Relaxed structures: B3N2P

Hydrostatic pressure was applied to B3N2P. The atoms and the lattice relaxed at each pressure.

B3N2P (C222), relaxed in PBEsol (VASP):
{"group": "C222", "cell": {"a": 3.948, "b": 11.797, "c": 3.952}, "sites": [["B", "4k", 0.25, 0.25, 0.1893], ["B", "8l", 0.2243, 0.4252, 0.7618], ["N", "2a", 0, 0, 0], ["N", "2c", 0, 0.5, 0.5], ["N", "4g", 0, 0.3417, 0], ["P", "4h", 0, 0.1663, 0.5]]}

B3N2P (C222), relaxed in LDA (SIESTA):
{"group": "C222", "cell": {"a": 3.927, "b": 11.738, "c": 3.936}, "sites": [["B", "4k", 0.25, 0.25, 0.1874], ["B", "8l", 0.224, 0.4254, 0.7622], ["N", "2a", 0, 0, 0], ["N", "2c", 0, 0.5, 0.5], ["N", "4g", 0, 0.3417, 0], ["P", "4h", 0, 0.1664, 0.5]]}

B3N2P (C222), at 1.5 GPa, relaxed in r2SCAN (VASP):
{"group": "C222", "cell": {"a": 3.957, "b": 11.819, "c": 3.955}, "sites": [["B", "4k", 0.25, 0.25, 0.1933], ["B", "8l", 0.2251, 0.4248, 0.7612], ["N", "2a", 0, 0, 0], ["N", "2c", 0, 0.5, 0.5], ["N", "4g", 0, 0.3415, 0], ["P", "4h", 0, 0.1659, 0.5]]}

B3N2P (C222), at 1.5 GPa, relaxed in PBEsol (VASP):
{"group": "C222", "cell": {"a": 3.94, "b": 11.775, "c": 3.945}, "sites": [["B", "4k", 0.25, 0.25, 0.1889], ["B", "8l", 0.2243, 0.4252, 0.7619], ["N", "2a", 0, 0, 0], ["N", "2c", 0, 0.5, 0.5], ["N", "4g", 0, 0.3418, 0], ["P", "4h", 0, 0.1664, 0.5]]}

B3N2P (C222), at 3 GPa, relaxed in r2SCAN (VASP):
{"group": "C222", "cell": {"a": 3.949, "b": 11.797, "c": 3.948}, "sites": [["B", "4k", 0.25, 0.25, 0.193], ["B", "8l", 0.225, 0.4249, 0.7612], ["N", "2a", 0, 0, 0], ["N", "2c", 0, 0.5, 0.5], ["N", "4g", 0, 0.3415, 0], ["P", "4h", 0, 0.1659, 0.5]]}

B3N2P (C222), at 3 GPa, relaxed in PBEsol (VASP):
{"group": "C222", "cell": {"a": 3.933, "b": 11.754, "c": 3.939}, "sites": [["B", "4k", 0.25, 0.25, 0.1886], ["B", "8l", 0.2243, 0.4253, 0.7619], ["N", "2a", 0, 0, 0], ["N", "2c", 0, 0.5, 0.5], ["N", "4g", 0, 0.3418, 0], ["P", "4h", 0, 0.1664, 0.5]]}

B3N2P (C222), at 6 GPa, relaxed in r2SCAN (VASP):
{"group": "C222", "cell": {"a": 3.935, "b": 11.756, "c": 3.935}, "sites": [["B", "4k", 0.25, 0.25, 0.1924], ["B", "8l", 0.225, 0.4249, 0.7613], ["N", "2a", 0, 0, 0], ["N", "2c", 0, 0.5, 0.5], ["N", "4g", 0, 0.3416, 0], ["P", "4h", 0, 0.166, 0.5]]}

B3N2P (C222), at 6 GPa, relaxed in PBEsol (VASP):
{"group": "C222", "cell": {"a": 3.918, "b": 11.713, "c": 3.926}, "sites": [["B", "4k", 0.25, 0.25, 0.188], ["B", "8l", 0.2243, 0.4254, 0.762], ["N", "2a", 0, 0, 0], ["N", "2c", 0, 0.5, 0.5], ["N", "4g", 0, 0.3419, 0], ["P", "4h", 0, 0.1665, 0.5]]}

B3N2P (C222), at 6 GPa, relaxed in LDA (SIESTA):
{"group": "C222", "cell": {"a": 3.899, "b": 11.656, "c": 3.91}, "sites": [["B", "4k", 0.25, 0.25, 0.1863], ["B", "8l", 0.224, 0.4255, 0.7623], ["N", "2a", 0, 0, 0], ["N", "2c", 0, 0.5, 0.5], ["N", "4g", 0, 0.3419, 0], ["P", "4h", 0, 0.1666, 0.5]]}
